Triclinic Ca2MgH4Sb2O10 from first principles

Ca2MgH4Sb2O10 was derived from Ca2MgH4P2O10 (P-1) by replacing P by Sb.

The geometry is from PBEsol (VASP, 520 eV cutoff) under symmetry constraints. Single-point runs followed with the hybrid HSE06@PBE (GPAW). Values from the machine-learned potential MACE-MPA-0 follow a separate relaxation.

Computing times, on virtual CPUs of a shared server
Method | k-points | One run
PBEsol (VASP) | 4×4×3 | not given
r2SCAN (VASP) | 4×4×3 | not given
HSE06@PBE (GPAW) | 2×2×2 | 5.1 min on 6 CPUs
MACE-MPA-0 | n/a | 1 s on 1 CPU
One run is the wall time to compute the 19-atom cell from scratch, at fixed geometry with those k-points, plus any analysis of its bands, orbitals and charges, which differs between methods.

The HSE06@PBE k-mesh misses a band edge, which was reached by a step of 0.08 eV along the PBEsol bands.

data_Ca2MgH4Sb2O10
_symmetry_space_group_name_H-M 'P-1'
_symmetry_Int_Tables_number 2
_cell_length_a 5.794
_cell_length_b 6.132
_cell_length_c 7.452
_cell_angle_alpha 112.53
_cell_angle_beta 94.97
_cell_angle_gamma 112.44
loop_
_atom_site_label
_atom_site_fract_x
_atom_site_fract_y
_atom_site_fract_z
H1 0.1679 0.1411 0.4145
H2 0.0614 0.1579 0.7064
O1 0.0957 0.9794 0.2776
O2 0.604 0.8519 0.0174
O3 0.9967 0.3506 0.1347
O4 0.6564 0.1733 0.4189
O5 0.2878 0.3633 0.6609
Mg1 0 0 0
Sb1 0.6858 0.2864 0.2168
Ca1 0.3746 0.7261 0.264

Band gap (eV): PBEsol gives 2.70, HSE06@PBE gives 4.53
Formation energy (eV/atom): PBEsol gives −1.868, MACE-MPA-0 gives −1.942
Volume per atom (Å³): PBEsol gives 11.45, MACE-MPA-0 gives 12.31
Bulk modulus (GPa): MACE-MPA-0 gives 43

In PBEsol the gap is indirect; the valence edge is mainly O p; the conduction edge is mainly O p, Sb s and O s.

At 0 K, MACE-MPA-0 finds no imaginary vibration in a supercell of 76 atoms.